Crystal record: NaKSe (Cmme)

This crystal was built from NaAgS (Cmme) by replacing S by Se, then replacing Ag by K.

We optimised the atoms and lattice with plane-wave PBEsol in VASP, keeping the symmetry. We then ran the hybrid HSE06 (VASP) on the result. For comparison we relaxed it with the machine-learned potential MACE-MPA-0.

Computing times, on virtual CPUs of a shared Intel Xeon server
Method | k-points | One run
PBEsol (VASP) | 7×7×7 | 4.1 min on 1 CPU
HSE06 (VASP) | 4×4×4 | 8.9 min on 16 CPUs
MACE-MPA-0 | n/a | under 1 s on 1 CPU
One run is the wall time to compute the 6-atom cell from scratch, at fixed geometry with those k-points, plus any analysis of its bands, orbitals and charges, which differs between methods.

The cell's proportions changed by 55% as it relaxed. A machine-learned potential finds that this structure, once disturbed, distorts and gains at least 158 meV per atom.

The crystal is orthorhombic (Cmme). Its primitive cell in fractional coordinates:
a, b, c = 5.237, 5.237, 7.503 Å; α, β, γ = 90°, 90°, 84.8°
Na 0.75 0.75 0
Na 0.25 0.25 0
Se 0.25 0.75 0.1883
Se 0.75 0.25 0.8117
K 0.5 0 0.5
K 0 0.5 0.5

Na has 4 Se at 2.98 Å.

Property | Method and value
Band gap (eV) | PBEsol gives 1.10, HSE06 gives 1.97
Formation energy (eV/atom) | PBEsol gives −0.887, MACE-MPA-0 gives −0.905
Volume per atom (Å³) | PBEsol gives 34.15, MACE-MPA-0 gives 35.34
Harmonic-mean electron mass (m_e) | PBEsol gives 0.241
Harmonic-mean hole mass (m_e) | PBEsol gives 0.66

In PBEsol the gap is direct; the valence edge is mainly Se p; the conduction edge is mainly Se s, K s and Na s. Local-orbital LDA in the program SIESTA has no result, as it relaxes the parent to another structure.

A sample of this composition has been made, with a cell that fits Pnma (Hippler et al., 1989).

At 0 K, PBEsol finds it unstable against strain.